Relaxed structures: Ti2ZrMoC4

In Ti2ZrMoC4, every C atom was replaced by Si or Ge. Each began in the structure of Ti2ZrMoC4, and the atoms and the lattice relaxed within its symmetry.

Ti2ZrMoC4 (C2/m), relaxed in PBE (VASP):
{"group": "C2/m", "cell": {"a": 10.376, "b": 3.137, "c": 5.437, "beta": 100.17}, "sites": [["C", "4i", 0.1279, 0, 0.3851], ["C", "4i", 0.1306, 0.5, 0.8668], ["Mo", "2d", 0, 0.5, 0.5], ["Ti", "4i", 0.2481, 0.5, 0.2534], ["Zr", "2a", 0, 0, 0]]}

Ti2ZrMoSi4 (C2/m), relaxed in PBE (VASP):
{"group": "C2/m", "cell": {"a": 14.151, "b": 3.623, "c": 4.984, "beta": 93.5}, "sites": [["Mo", "2d", 0, 0.5, 0.5], ["Si", "4i", 0.1227, 0, 0.5307], ["Si", "4i", 0.1454, 0.5, 0.2102], ["Ti", "4i", 0.2239, 0.5, 0.754], ["Zr", "2a", 0, 0, 0]]}

Ti2ZrMoGe4 (C2/m), unstable to distortion according to a learned potential, relaxed in PBE (VASP):
{"group": "C2/m", "cell": {"a": 12.75, "b": 3.684, "c": 6.19, "beta": 97.75}, "sites": [["Ge", "4i", 0.126, 0, 0.3953], ["Ge", "4i", 0.1322, 0.5, 0.8561], ["Mo", "2d", 0, 0.5, 0.5], ["Ti", "4i", 0.2353, 0.5, 0.2405], ["Zr", "2a", 0, 0, 0]]}
